Relaxed structures: HfO2

The amount of F in strained HfO2 was varied, by putting it in place of one O atom in cells of 24, 12 and 6 atoms. In each cell the atoms and the lattice normal to the strained plane relaxed.

HfO2 (P42/nmc), under -3% of biaxial strain in the (001) plane, relaxed in PBEsol (VASP):
{"group": "P4_2/nmc", "origin": 2, "cell": {"a": 3.446, "c": 5.21}, "sites": [["Hf", "2b", 0.25, 0.75, 0.75], ["O", "4d", 0.25, 0.25, 0.455]]}

F substituting for O in HfO2 (P42/nmc), under -3% of biaxial strain in the (001) plane, 6.25% F, spin-polarized, relaxed in PBEsol (VASP):
24
Lattice="0 -6.8912 0 6.8912 0 0 -3.4456 -3.4456 5.2075" pbc="T T T"
Hf 3.446 -3.371 0.046
Hf 3.446 -0.074 0.046
O 3.446 -5.168 1.009
O 0 -5.168 1.104
O 0 -1.723 1.126
O 3.446 -1.723 1.228
O 1.724 -6.882 1.505
O 5.167 -6.882 1.505
O 1.724 -3.455 1.505
O 5.167 -3.455 1.505
Hf -1.715 -5.168 2.594
Hf 1.715 -5.168 2.594
Hf 1.796 -1.723 2.574
Hf 5.095 -1.723 2.574
F 0 -8.614 3.645
O 3.446 -8.614 3.733
O 0 -5.168 3.721
O 3.446 -5.168 3.695
O -1.688 -6.971 4.095
O 1.688 -6.971 4.095
O -1.688 -3.366 4.095
O 1.688 -3.366 4.095
Hf 3.446 -6.884 5.2
Hf 3.446 -3.453 5.2

F substituting for O in HfO2 (P42/nmc), under -3% of biaxial strain in the (001) plane, 12.5% F, relaxed in PBEsol (VASP):
{"group": "I-42m", "cell": {"a": 4.873, "c": 10.363}, "sites": [["F", "2b", 0, 0, 0.5], ["Hf", "8i", 0.2351, 0.2351, 0.1297], ["O", "2a", 0, 0, 0], ["O", "4c", 0, 0.5, 0], ["O", "4d", 0, 0.5, 0.25], ["O", "4e", 0, 0, 0.2574]]}

F substituting for O in HfO2 (P42/nmc), under -3% of biaxial strain in the (001) plane, 25% F, relaxed in PBEsol (VASP) (doubtful):
6
Lattice="-3.4456 0 0 0 -3.4456 0 0 0 5.326" pbc="T T T"
Hf 0 0 0.114
O 0 -1.723 1.231
O -1.723 0 1.302
Hf -1.723 -1.723 2.589
F 0 -1.723 4.009
O -1.723 0 4.069
